Relaxed structures: C8H10O4

In C8H10O4, every O atom was replaced by S or Se. Each began in the structure of C8H10O4, and the atoms and the lattice relaxed within its symmetry.

C8H10O4 (P21), relaxed in HSE06+D3 (VASP):
{"group": "P2_1", "cell": {"a": 5.32, "b": 12.754, "c": 6.013, "beta": 114.44}, "sites": [["C", "2a", 0.0021, 0.9571, 0.8921], ["C", "2a", 0.0048, 0.169, 0.2535], ["C", "2a", 0.0332, 0.639, 0.1347], ["C", "2a", 0.1962, 0.9015, 0.2917], ["C", "2a", 0.2697, 0.1143, 0.0319], ["C", "2a", 0.2993, 0.9956, 0.9998], ["C", "2a", 0.3002, 0.156, 0.2818], ["C", "2a", 0.4326, 0.9294, 0.2282], ["H", "2a", 0.0258, 0.733, 0.6405], ["H", "2a", 0.0457, 0.3928, 0.2377], ["H", "2a", 0.0703, 0.685, 0.2975], ["H", "2a", 0.0771, 0.5968, 0.7032], ["H", "2a", 0.3928, 0.9827, 0.8719], ["H", "2a", 0.4009, 0.4663, 0.6183], ["H", "2a", 0.404, 0.2319, 0.3155], ["H", "2a", 0.4084, 0.1562, 0.9715], ["H", "2a", 0.4205, 0.1052, 0.4343], ["H", "2a", 0.4879, 0.3562, 0.8121], ["O", "2a", 0.045, 0.4188, 0.9007], ["O", "2a", 0.1468, 0.6944, 0.9991], ["O", "2a", 0.1696, 0.5404, 0.2177], ["O", "2a", 0.204, 0.8675, 0.4823]]}

C8H10O4 (P21), relaxed in rVV10 (our DFT code):
{"group": "P2_1", "cell": {"a": 5.298, "b": 12.677, "c": 5.978, "beta": 114.34}, "sites": [["C", "2a", 0.0004, 0.4562, 0.1158], ["C", "2a", 0.0117, 0.1696, 0.2585], ["C", "2a", 0.0331, 0.6418, 0.14], ["C", "2a", 0.202, 0.9001, 0.2934], ["C", "2a", 0.2733, 0.1154, 0.0254], ["C", "2a", 0.3007, 0.9946, 0.9914], ["C", "2a", 0.3086, 0.1572, 0.281], ["C", "2a", 0.4378, 0.9275, 0.2229], ["H", "2a", 0.018, 0.734, 0.6326], ["H", "2a", 0.0517, 0.39, 0.2441], ["H", "2a", 0.0707, 0.5958, 0.6997], ["H", "2a", 0.0744, 0.6887, 0.3049], ["H", "2a", 0.3913, 0.4648, 0.6241], ["H", "2a", 0.3932, 0.9814, 0.8604], ["H", "2a", 0.412, 0.2343, 0.314], ["H", "2a", 0.4133, 0.1574, 0.9633], ["H", "2a", 0.4331, 0.1054, 0.4335], ["H", "2a", 0.4842, 0.3532, 0.8197], ["O", "2a", 0.0469, 0.4181, 0.8989], ["O", "2a", 0.1474, 0.6971, 0.9992], ["O", "2a", 0.1755, 0.5405, 0.2278], ["O", "2a", 0.2145, 0.866, 0.4889]]}

C8H10O4 (P21), relaxed in r2SCAN+D3(BJ) (our DFT code):
{"group": "P2_1", "cell": {"a": 5.29, "b": 12.659, "c": 6.025, "beta": 114.69}, "sites": [["C", "2a", 0.0009, 0.9571, 0.8909], ["C", "2a", 0.001, 0.6696, 0.7533], ["C", "2a", 0.0289, 0.641, 0.1382], ["C", "2a", 0.1962, 0.9022, 0.2936], ["C", "2a", 0.2748, 0.1145, 0.0335], ["C", "2a", 0.2994, 0.1554, 0.2831], ["C", "2a", 0.3021, 0.9946, 0.9997], ["C", "2a", 0.435, 0.9278, 0.2289], ["H", "2a", 0.0338, 0.7333, 0.647], ["H", "2a", 0.0499, 0.3912, 0.2362], ["H", "2a", 0.0636, 0.6863, 0.3017], ["H", "2a", 0.0899, 0.5966, 0.7191], ["H", "2a", 0.3944, 0.4643, 0.6182], ["H", "2a", 0.3953, 0.9813, 0.8719], ["H", "2a", 0.4058, 0.2316, 0.3213], ["H", "2a", 0.4158, 0.1031, 0.4352], ["H", "2a", 0.4183, 0.1567, 0.9782], ["H", "2a", 0.4895, 0.3532, 0.8116], ["O", "2a", 0.048, 0.4204, 0.8992], ["O", "2a", 0.1453, 0.6984, 0.0068], ["O", "2a", 0.1706, 0.5412, 0.2212], ["O", "2a", 0.2042, 0.8694, 0.4848]]}

C8H10O4 (P21), relaxed in r2SCAN+D3(BJ)-ATM (our DFT code):
{"group": "P2_1", "cell": {"a": 5.312, "b": 12.689, "c": 6.048, "beta": 114.68}, "sites": [["C", "2a", 0.0003, 0.6691, 0.7527], ["C", "2a", 0.001, 0.9573, 0.8914], ["C", "2a", 0.0293, 0.6408, 0.1367], ["C", "2a", 0.1952, 0.9023, 0.2926], ["C", "2a", 0.2736, 0.1145, 0.0338], ["C", "2a", 0.2987, 0.1553, 0.2827], ["C", "2a", 0.3009, 0.9949, 0.0001], ["C", "2a", 0.4332, 0.9281, 0.2283], ["H", "2a", 0.033, 0.7326, 0.6466], ["H", "2a", 0.0492, 0.3917, 0.2355], ["H", "2a", 0.0644, 0.6863, 0.2994], ["H", "2a", 0.088, 0.5961, 0.7182], ["H", "2a", 0.394, 0.9817, 0.8729], ["H", "2a", 0.3972, 0.4645, 0.6192], ["H", "2a", 0.4038, 0.2315, 0.32], ["H", "2a", 0.4156, 0.1033, 0.4342], ["H", "2a", 0.4161, 0.1566, 0.9784], ["H", "2a", 0.4914, 0.3538, 0.8122], ["O", "2a", 0.0479, 0.4204, 0.8998], ["O", "2a", 0.1451, 0.6978, 0.0052], ["O", "2a", 0.17, 0.5412, 0.22], ["O", "2a", 0.203, 0.8694, 0.4828]]}

C8H10S4 (P21), relaxed in HSE06+D3 (VASP):
{"group": "P2_1", "cell": {"a": 6.198, "b": 14.238, "c": 6.244, "beta": 111.43}, "sites": [["C", "2a", 0.0393, 0.6444, 0.6553], ["C", "2a", 0.0627, 0.4612, 0.1085], ["C", "2a", 0.1243, 0.6462, 0.0909], ["C", "2a", 0.1295, 0.1155, 0.0411], ["C", "2a", 0.1642, 0.0164, 0.9589], ["C", "2a", 0.1839, 0.1303, 0.3005], ["C", "2a", 0.2462, 0.9012, 0.2757], ["C", "2a", 0.3504, 0.9563, 0.1315], ["H", "2a", 0.0132, 0.6855, 0.5009], ["H", "2a", 0.0788, 0.4081, 0.2394], ["H", "2a", 0.1212, 0.5779, 0.6415], ["H", "2a", 0.1417, 0.6936, 0.2334], ["H", "2a", 0.2044, 0.0245, 0.8035], ["H", "2a", 0.2429, 0.1623, 0.9917], ["H", "2a", 0.2851, 0.0729, 0.4052], ["H", "2a", 0.2901, 0.1934, 0.3551], ["H", "2a", 0.4146, 0.9046, 0.0392], ["H", "2a", 0.4996, 0.496, 0.7583], ["S", "2a", 0.0487, 0.3982, 0.8492], ["S", "2a", 0.2249, 0.7101, 0.8975], ["S", "2a", 0.2957, 0.5423, 0.2175], ["S", "2a", 0.39, 0.8483, 0.5177]]}

C8H10S4 (P21), relaxed in rVV10 (our DFT code):
{"group": "P2_1", "cell": {"a": 6.097, "b": 14.052, "c": 6.206, "beta": 111.18}, "sites": [["C", "2a", 0.048, 0.6457, 0.6556], ["C", "2a", 0.0595, 0.4587, 0.1106], ["C", "2a", 0.1256, 0.6484, 0.0968], ["C", "2a", 0.1331, 0.1171, 0.041], ["C", "2a", 0.1718, 0.0157, 0.9598], ["C", "2a", 0.1826, 0.1319, 0.3034], ["C", "2a", 0.2553, 0.8989, 0.2833], ["C", "2a", 0.3621, 0.9552, 0.1371], ["H", "2a", 0.0253, 0.6876, 0.5002], ["H", "2a", 0.0723, 0.403, 0.2382], ["H", "2a", 0.1334, 0.5779, 0.6448], ["H", "2a", 0.1419, 0.6965, 0.2407], ["H", "2a", 0.2161, 0.0238, 0.8039], ["H", "2a", 0.2513, 0.1649, 0.9938], ["H", "2a", 0.2839, 0.0731, 0.4096], ["H", "2a", 0.2905, 0.1962, 0.3611], ["H", "2a", 0.4312, 0.9028, 0.0454], ["H", "2a", 0.4867, 0.4966, 0.7509], ["S", "2a", 0.0487, 0.395, 0.8425], ["S", "2a", 0.2367, 0.7143, 0.9037], ["S", "2a", 0.301, 0.5408, 0.2287], ["S", "2a", 0.4041, 0.8447, 0.53]]}

C8H10S4 (P21), relaxed in r2SCAN+D3(BJ) (our DFT code):
{"group": "P2_1", "cell": {"a": 6.143, "b": 14.094, "c": 6.175, "beta": 111.19}, "sites": [["C", "2a", 0.0441, 0.6455, 0.6552], ["C", "2a", 0.0642, 0.4605, 0.1106], ["C", "2a", 0.1236, 0.6486, 0.0946], ["C", "2a", 0.131, 0.1162, 0.0399], ["C", "2a", 0.1648, 0.0162, 0.9545], ["C", "2a", 0.1822, 0.1292, 0.3026], ["C", "2a", 0.2519, 0.9001, 0.2768], ["C", "2a", 0.3541, 0.9557, 0.1276], ["H", "2a", 0.0178, 0.6865, 0.4985], ["H", "2a", 0.0813, 0.4057, 0.2402], ["H", "2a", 0.1325, 0.5792, 0.646], ["H", "2a", 0.1402, 0.6957, 0.2394], ["H", "2a", 0.2029, 0.0245, 0.7959], ["H", "2a", 0.2478, 0.1636, 0.9932], ["H", "2a", 0.2772, 0.0694, 0.4054], ["H", "2a", 0.2936, 0.1913, 0.3629], ["H", "2a", 0.4184, 0.9035, 0.0336], ["H", "2a", 0.495, 0.4961, 0.7626], ["S", "2a", 0.0474, 0.3973, 0.843], ["S", "2a", 0.2253, 0.7152, 0.8997], ["S", "2a", 0.3002, 0.5429, 0.2213], ["S", "2a", 0.4019, 0.8461, 0.521]]}

C8H10S4 (P21), relaxed in r2SCAN+D3(BJ)-ATM (our DFT code):
{"group": "P2_1", "cell": {"a": 6.173, "b": 14.141, "c": 6.194, "beta": 111.12}, "sites": [["C", "2a", 0.0429, 0.6447, 0.6567], ["C", "2a", 0.0667, 0.4611, 0.1131], ["C", "2a", 0.1247, 0.6486, 0.0952], ["C", "2a", 0.1287, 0.1161, 0.0369], ["C", "2a", 0.1613, 0.0164, 0.951], ["C", "2a", 0.1815, 0.129, 0.2992], ["C", "2a", 0.2486, 0.9006, 0.2721], ["C", "2a", 0.3497, 0.9558, 0.1224], ["H", "2a", 0.016, 0.6851, 0.4997], ["H", "2a", 0.0847, 0.4066, 0.2429], ["H", "2a", 0.1303, 0.5785, 0.648], ["H", "2a", 0.1419, 0.6958, 0.2393], ["H", "2a", 0.1985, 0.0247, 0.7925], ["H", "2a", 0.2443, 0.1632, 0.9894], ["H", "2a", 0.2775, 0.0695, 0.4011], ["H", "2a", 0.2915, 0.1912, 0.3581], ["H", "2a", 0.4122, 0.9037, 0.0278], ["H", "2a", 0.4994, 0.4959, 0.7691], ["S", "2a", 0.0492, 0.3979, 0.8464], ["S", "2a", 0.2243, 0.7146, 0.8989], ["S", "2a", 0.3011, 0.5434, 0.222], ["S", "2a", 0.3982, 0.8469, 0.5155]]}

C8H10Se4 (P21), relaxed in rVV10 (our DFT code):
{"group": "P2_1", "cell": {"a": 6.245, "b": 14.485, "c": 6.423, "beta": 110.93}, "sites": [["C", "2a", 0.0714, 0.4623, 0.1038], ["C", "2a", 0.0768, 0.6391, 0.6432], ["C", "2a", 0.1101, 0.1164, 0.0642], ["C", "2a", 0.1311, 0.6536, 0.0772], ["C", "2a", 0.1468, 0.1225, 0.3175], ["C", "2a", 0.1482, 0.0206, 0.9725], ["C", "2a", 0.261, 0.8983, 0.2745], ["C", "2a", 0.3439, 0.9621, 0.1331], ["H", "2a", 0.0515, 0.6722, 0.4832], ["H", "2a", 0.0761, 0.4101, 0.2287], ["H", "2a", 0.1309, 0.6999, 0.2115], ["H", "2a", 0.1782, 0.576, 0.6577], ["H", "2a", 0.1897, 0.0343, 0.8223], ["H", "2a", 0.2312, 0.0604, 0.4084], ["H", "2a", 0.237, 0.1628, 0.0364], ["H", "2a", 0.2637, 0.1804, 0.3901], ["H", "2a", 0.4167, 0.9183, 0.0343], ["H", "2a", 0.4866, 0.0044, 0.2414], ["Se", "2a", 0.0607, 0.3888, 0.8324], ["Se", "2a", 0.2547, 0.7258, 0.8817], ["Se", "2a", 0.3321, 0.5461, 0.228], ["Se", "2a", 0.4489, 0.8348, 0.5138]]}

C8H10Se4 (P21), relaxed in r2SCAN+D3(BJ) (our DFT code):
{"group": "P2_1", "cell": {"a": 6.326, "b": 14.51, "c": 6.431, "beta": 111.94}, "sites": [["C", "2a", 0.0736, 0.4648, 0.1071], ["C", "2a", 0.0804, 0.637, 0.6494], ["C", "2a", 0.1094, 0.116, 0.0689], ["C", "2a", 0.1279, 0.6541, 0.0751], ["C", "2a", 0.1427, 0.1195, 0.3203], ["C", "2a", 0.1447, 0.0221, 0.973], ["C", "2a", 0.2544, 0.8994, 0.2704], ["C", "2a", 0.3372, 0.9629, 0.1324], ["H", "2a", 0.0578, 0.6674, 0.4882], ["H", "2a", 0.0813, 0.4149, 0.2359], ["H", "2a", 0.1266, 0.6997, 0.2087], ["H", "2a", 0.1835, 0.0369, 0.8241], ["H", "2a", 0.1844, 0.5751, 0.674], ["H", "2a", 0.2213, 0.0567, 0.4085], ["H", "2a", 0.2357, 0.1625, 0.0469], ["H", "2a", 0.26, 0.1757, 0.3993], ["H", "2a", 0.4062, 0.919, 0.034], ["H", "2a", 0.4801, 0.0037, 0.2431], ["Se", "2a", 0.061, 0.3901, 0.8439], ["Se", "2a", 0.2438, 0.7257, 0.8828], ["Se", "2a", 0.328, 0.5488, 0.2233], ["Se", "2a", 0.4365, 0.8372, 0.511]]}

C8H10Se4 (P21), relaxed in r2SCAN+D3(BJ)-ATM (our DFT code):
{"group": "P2_1", "cell": {"a": 6.357, "b": 14.542, "c": 6.476, "beta": 112.24}, "sites": [["C", "2a", 0.0735, 0.4652, 0.1048], ["C", "2a", 0.0832, 0.6368, 0.651], ["C", "2a", 0.1087, 0.1159, 0.0725], ["C", "2a", 0.1273, 0.6541, 0.0728], ["C", "2a", 0.1401, 0.119, 0.3221], ["C", "2a", 0.1443, 0.0224, 0.9769], ["C", "2a", 0.2534, 0.8994, 0.2719], ["C", "2a", 0.3362, 0.9631, 0.1361], ["H", "2a", 0.062, 0.6667, 0.4906], ["H", "2a", 0.081, 0.4157, 0.2335], ["H", "2a", 0.1251, 0.6993, 0.2055], ["H", "2a", 0.1833, 0.0375, 0.8296], ["H", "2a", 0.188, 0.5752, 0.678], ["H", "2a", 0.2173, 0.0561, 0.4098], ["H", "2a", 0.2352, 0.1623, 0.0528], ["H", "2a", 0.2574, 0.1748, 0.4023], ["H", "2a", 0.4055, 0.9197, 0.0386], ["H", "2a", 0.4783, 0.0039, 0.2474], ["Se", "2a", 0.0611, 0.3899, 0.8445], ["Se", "2a", 0.2432, 0.726, 0.8833], ["Se", "2a", 0.3274, 0.549, 0.2207], ["Se", "2a", 0.4349, 0.8373, 0.512]]}
